Relaxed structures: CBr4N2S3

Hydrostatic pressure was applied to CBr4N2S3. The atoms and the lattice relaxed at each pressure.

CBr4N2S3 (Pna21), relaxed in r2SCAN+D3(BJ) (our DFT code):
{"group": "Pna2_1", "cell": {"a": 7.589, "b": 12.369, "c": 10.106}, "sites": [["Br", "4a", 0.0796, 0.9047, 0.2497], ["Br", "4a", 0.1188, 0.2938, 0.2061], ["Br", "4a", 0.1583, 0.9367, 0.7262], ["Br", "4a", 0.1649, 0.7214, 0.045], ["C", "4a", 0.061, 0.4991, 0.9424], ["N", "4a", 0.0705, 0.481, 0.524], ["N", "4a", 0.1488, 0.6576, 0.4194], ["S", "4a", 0.0374, 0.3758, 0.8542], ["S", "4a", 0.2186, 0.5734, 0.5241], ["S", "4a", 0.2384, 0.5828, 0.9176]]}

CBr4N2S3 (Pna21), relaxed in rVV10 (our DFT code):
{"group": "Pna2_1", "cell": {"a": 7.65, "b": 12.324, "c": 10.061}, "sites": [["Br", "4a", 0.0777, 0.9052, 0.2489], ["Br", "4a", 0.1085, 0.2854, 0.2069], ["Br", "4a", 0.1613, 0.7268, 0.0489], ["Br", "4a", 0.1643, 0.931, 0.724], ["C", "4a", 0.0593, 0.4988, 0.9431], ["N", "4a", 0.0719, 0.4812, 0.5257], ["N", "4a", 0.1523, 0.6597, 0.417], ["S", "4a", 0.0355, 0.3741, 0.8517], ["S", "4a", 0.2224, 0.5745, 0.5244], ["S", "4a", 0.237, 0.5832, 0.9181]]}

CBr4N2S3 (Pna21), relaxed in r2SCAN+D4 (our DFT code):
{"group": "Pna2_1", "cell": {"a": 7.606, "b": 12.38, "c": 10.144}, "sites": [["Br", "4a", 0.0807, 0.9048, 0.2494], ["Br", "4a", 0.1196, 0.2942, 0.2061], ["Br", "4a", 0.1576, 0.9369, 0.7262], ["Br", "4a", 0.1648, 0.7211, 0.045], ["C", "4a", 0.061, 0.4991, 0.9424], ["N", "4a", 0.0702, 0.481, 0.5237], ["N", "4a", 0.1482, 0.6575, 0.4196], ["S", "4a", 0.0375, 0.3759, 0.8545], ["S", "4a", 0.2177, 0.5734, 0.524], ["S", "4a", 0.2379, 0.5828, 0.9177]]}

CBr4N2S3 (Pna21), relaxed in HSE06+D3(BJ) (our DFT code):
{"group": "Pna2_1", "cell": {"a": 7.52, "b": 12.31, "c": 10.067}, "sites": [["Br", "4a", 0.0831, 0.9051, 0.2497], ["Br", "4a", 0.121, 0.2953, 0.206], ["Br", "4a", 0.1573, 0.9361, 0.7261], ["Br", "4a", 0.1656, 0.72, 0.0447], ["C", "4a", 0.0611, 0.4986, 0.942], ["N", "4a", 0.0713, 0.481, 0.5232], ["N", "4a", 0.1497, 0.6571, 0.4202], ["S", "4a", 0.0377, 0.3756, 0.855], ["S", "4a", 0.2204, 0.573, 0.5238], ["S", "4a", 0.2402, 0.5826, 0.9179]]}

CBr4N2S3 (Pna21), relaxed in optB88-vdW (CP2K):
{"group": "Pna2_1", "cell": {"a": 7.654, "b": 12.372, "c": 10.073}, "sites": [["Br", "4a", 0.0766, 0.905, 0.2506], ["Br", "4a", 0.1075, 0.2862, 0.2068], ["Br", "4a", 0.1619, 0.7269, 0.0474], ["Br", "4a", 0.1663, 0.9308, 0.7238], ["C", "4a", 0.0596, 0.4993, 0.9431], ["N", "4a", 0.0715, 0.4804, 0.5262], ["N", "4a", 0.1532, 0.6586, 0.417], ["S", "4a", 0.035, 0.375, 0.8514], ["S", "4a", 0.2226, 0.5734, 0.5248], ["S", "4a", 0.2379, 0.5834, 0.9176]]}

CBr4N2S3 (Pna21), at 1 GPa, relaxed in r2SCAN+D3(BJ) (our DFT code):
{"group": "Pna2_1", "cell": {"a": 7.428, "b": 12.264, "c": 9.761}, "sites": [["Br", "4a", 0.0728, 0.902, 0.2508], ["Br", "4a", 0.112, 0.2901, 0.2069], ["Br", "4a", 0.1639, 0.9352, 0.7262], ["Br", "4a", 0.1669, 0.7227, 0.0442], ["C", "4a", 0.0628, 0.4977, 0.9418], ["N", "4a", 0.0711, 0.4812, 0.5265], ["N", "4a", 0.1534, 0.6591, 0.4189], ["S", "4a", 0.0372, 0.3734, 0.8514], ["S", "4a", 0.2237, 0.5737, 0.527], ["S", "4a", 0.2443, 0.5817, 0.915]]}

CBr4N2S3 (Pna21), at 1 GPa, relaxed in rVV10 (our DFT code):
{"group": "Pna2_1", "cell": {"a": 7.491, "b": 12.269, "c": 9.748}, "sites": [["Br", "4a", 0.0713, 0.9019, 0.2499], ["Br", "4a", 0.1029, 0.2834, 0.2078], ["Br", "4a", 0.1644, 0.7268, 0.0469], ["Br", "4a", 0.1687, 0.9306, 0.7243], ["C", "4a", 0.0614, 0.4972, 0.9425], ["N", "4a", 0.0718, 0.4814, 0.5279], ["N", "4a", 0.1567, 0.6607, 0.4172], ["S", "4a", 0.0352, 0.3719, 0.8495], ["S", "4a", 0.2269, 0.5743, 0.5275], ["S", "4a", 0.2434, 0.5812, 0.9152]]}

CBr4N2S3 (Pna21), at 1 GPa, relaxed in r2SCAN+D4 (our DFT code):
{"group": "Pna2_1", "cell": {"a": 7.44, "b": 12.271, "c": 9.795}, "sites": [["Br", "4a", 0.0736, 0.9021, 0.2506], ["Br", "4a", 0.1126, 0.2905, 0.2069], ["Br", "4a", 0.1634, 0.9355, 0.7262], ["Br", "4a", 0.1665, 0.7224, 0.0442], ["C", "4a", 0.0626, 0.4978, 0.9418], ["N", "4a", 0.0709, 0.4813, 0.5263], ["N", "4a", 0.1531, 0.659, 0.4191], ["S", "4a", 0.0371, 0.3736, 0.8517], ["S", "4a", 0.223, 0.5737, 0.5268], ["S", "4a", 0.2437, 0.5817, 0.9151]]}

CBr4N2S3 (Pna21), at 1 GPa, relaxed in HSE06+D3(BJ) (our DFT code):
{"group": "Pna2_1", "cell": {"a": 7.361, "b": 12.196, "c": 9.725}, "sites": [["Br", "4a", 0.076, 0.9025, 0.2504], ["Br", "4a", 0.114, 0.2918, 0.207], ["Br", "4a", 0.1632, 0.9349, 0.7262], ["Br", "4a", 0.1671, 0.7214, 0.0441], ["C", "4a", 0.0627, 0.4972, 0.9415], ["N", "4a", 0.0719, 0.4815, 0.5258], ["N", "4a", 0.1542, 0.6588, 0.4195], ["S", "4a", 0.0376, 0.3732, 0.8521], ["S", "4a", 0.2255, 0.5736, 0.5265], ["S", "4a", 0.2459, 0.5817, 0.9155]]}

CBr4N2S3 (Pna21), at 2 GPa, relaxed in r2SCAN+D3(BJ) (our DFT code):
{"group": "Pna2_1", "cell": {"a": 7.324, "b": 12.177, "c": 9.53}, "sites": [["Br", "4a", 0.0692, 0.9004, 0.2521], ["Br", "4a", 0.1078, 0.2883, 0.2069], ["Br", "4a", 0.1669, 0.9346, 0.726], ["Br", "4a", 0.1683, 0.7242, 0.0438], ["C", "4a", 0.0638, 0.4973, 0.9414], ["N", "4a", 0.0714, 0.4809, 0.5283], ["N", "4a", 0.1567, 0.6597, 0.4185], ["S", "4a", 0.0368, 0.3723, 0.8494], ["S", "4a", 0.2271, 0.5734, 0.5292], ["S", "4a", 0.2481, 0.5815, 0.9131]]}

CBr4N2S3 (Pna21), at 2 GPa, relaxed in rVV10 (our DFT code):
{"group": "Pna2_1", "cell": {"a": 7.396, "b": 12.223, "c": 9.511}, "sites": [["Br", "4a", 0.0673, 0.9, 0.2521], ["Br", "4a", 0.1004, 0.2826, 0.2071], ["Br", "4a", 0.1658, 0.7279, 0.0459], ["Br", "4a", 0.1704, 0.9306, 0.7241], ["C", "4a", 0.0623, 0.4972, 0.942], ["N", "4a", 0.0719, 0.4807, 0.5299], ["N", "4a", 0.1594, 0.6605, 0.4171], ["S", "4a", 0.0349, 0.3716, 0.8474], ["S", "4a", 0.2297, 0.5736, 0.5301], ["S", "4a", 0.2468, 0.5812, 0.9129]]}

CBr4N2S3 (Pna21), at 2 GPa, relaxed in r2SCAN+D4 (our DFT code):
{"group": "Pna2_1", "cell": {"a": 7.333, "b": 12.183, "c": 9.554}, "sites": [["Br", "4a", 0.0697, 0.9005, 0.2518], ["Br", "4a", 0.1083, 0.2885, 0.2069], ["Br", "4a", 0.1666, 0.9347, 0.726], ["Br", "4a", 0.168, 0.7238, 0.0438], ["C", "4a", 0.0637, 0.4973, 0.9414], ["N", "4a", 0.0712, 0.4809, 0.5281], ["N", "4a", 0.1563, 0.6596, 0.4187], ["S", "4a", 0.0368, 0.3723, 0.8496], ["S", "4a", 0.2265, 0.5735, 0.529], ["S", "4a", 0.2477, 0.5814, 0.9133]]}

CBr4N2S3 (Pna21), at 2 GPa, relaxed in HSE06+D3(BJ) (our DFT code):
{"group": "Pna2_1", "cell": {"a": 7.251, "b": 12.109, "c": 9.483}, "sites": [["Br", "4a", 0.0718, 0.9008, 0.2511], ["Br", "4a", 0.1093, 0.2897, 0.2074], ["Br", "4a", 0.1666, 0.9341, 0.7262], ["Br", "4a", 0.1686, 0.7227, 0.0435], ["C", "4a", 0.064, 0.4965, 0.9411], ["N", "4a", 0.0721, 0.4813, 0.5277], ["N", "4a", 0.1572, 0.6597, 0.4191], ["S", "4a", 0.0375, 0.3717, 0.8501], ["S", "4a", 0.2289, 0.5736, 0.5288], ["S", "4a", 0.2499, 0.0812, 0.4136]]}

CBr4N2S3 (Pna21), at 3 GPa, relaxed in r2SCAN+D3(BJ) (our DFT code):
{"group": "Pna2_1", "cell": {"a": 7.245, "b": 12.102, "c": 9.347}, "sites": [["Br", "4a", 0.0666, 0.8993, 0.2533], ["Br", "4a", 0.1045, 0.2869, 0.2066], ["Br", "4a", 0.169, 0.934, 0.7258], ["Br", "4a", 0.1696, 0.7254, 0.0435], ["C", "4a", 0.0646, 0.4972, 0.9411], ["N", "4a", 0.0717, 0.4803, 0.5297], ["N", "4a", 0.1591, 0.6601, 0.4183], ["S", "4a", 0.0366, 0.3714, 0.8478], ["S", "4a", 0.2297, 0.573, 0.5309], ["S", "4a", 0.2489, 0.0814, 0.4116]]}

CBr4N2S3 (Pna21), at 3 GPa, relaxed in rVV10 (our DFT code):
{"group": "Pna2_1", "cell": {"a": 7.325, "b": 12.174, "c": 9.319}, "sites": [["Br", "4a", 0.0647, 0.8984, 0.2542], ["Br", "4a", 0.0988, 0.2821, 0.2063], ["Br", "4a", 0.1672, 0.729, 0.0451], ["Br", "4a", 0.171, 0.9306, 0.7239], ["C", "4a", 0.0627, 0.4974, 0.9415], ["N", "4a", 0.0721, 0.4799, 0.5313], ["N", "4a", 0.1615, 0.6605, 0.4173], ["S", "4a", 0.0344, 0.3713, 0.8456], ["S", "4a", 0.2317, 0.573, 0.5326], ["S", "4a", 0.2494, 0.5812, 0.9109]]}

CBr4N2S3 (Pna21), at 3 GPa, relaxed in r2SCAN+D4 (our DFT code):
{"group": "Pna2_1", "cell": {"a": 7.25, "b": 12.107, "c": 9.371}, "sites": [["Br", "4a", 0.0671, 0.8993, 0.2529], ["Br", "4a", 0.1047, 0.2871, 0.2068], ["Br", "4a", 0.1689, 0.9342, 0.7258], ["Br", "4a", 0.1695, 0.725, 0.0435], ["C", "4a", 0.0646, 0.497, 0.9411], ["N", "4a", 0.0714, 0.4805, 0.5295], ["N", "4a", 0.1588, 0.6601, 0.4184], ["S", "4a", 0.0366, 0.3714, 0.848], ["S", "4a", 0.2292, 0.5731, 0.5308], ["S", "4a", 0.249, 0.0813, 0.4118]]}

CBr4N2S3 (Pna21), at 3 GPa, relaxed in HSE06+D3(BJ) (our DFT code):
{"group": "Pna2_1", "cell": {"a": 7.167, "b": 12.032, "c": 9.303}, "sites": [["Br", "4a", 0.0691, 0.8996, 0.2518], ["Br", "4a", 0.1056, 0.2883, 0.2075], ["Br", "4a", 0.1691, 0.9337, 0.726], ["Br", "4a", 0.1701, 0.7238, 0.0432], ["C", "4a", 0.065, 0.4961, 0.9408], ["N", "4a", 0.0722, 0.481, 0.5292], ["N", "4a", 0.1599, 0.6603, 0.419], ["S", "4a", 0.0372, 0.3706, 0.8485], ["S", "4a", 0.2316, 0.5734, 0.5307], ["S", "4a", 0.2465, 0.081, 0.412]]}

CBr4N2S3 (Pna21), at 3 GPa, relaxed in optB88-vdW (CP2K):
{"group": "Pna2_1", "cell": {"a": 7.334, "b": 12.18, "c": 9.329}, "sites": [["Br", "4a", 0.0642, 0.8992, 0.256], ["Br", "4a", 0.0967, 0.2819, 0.2057], ["Br", "4a", 0.1673, 0.7302, 0.0451], ["Br", "4a", 0.1733, 0.9297, 0.7231], ["C", "4a", 0.0633, 0.4982, 0.9417], ["N", "4a", 0.0719, 0.479, 0.5318], ["N", "4a", 0.1615, 0.6598, 0.4164], ["S", "4a", 0.0351, 0.3721, 0.8452], ["S", "4a", 0.2319, 0.5722, 0.5322], ["S", "4a", 0.2495, 0.0822, 0.4115]]}
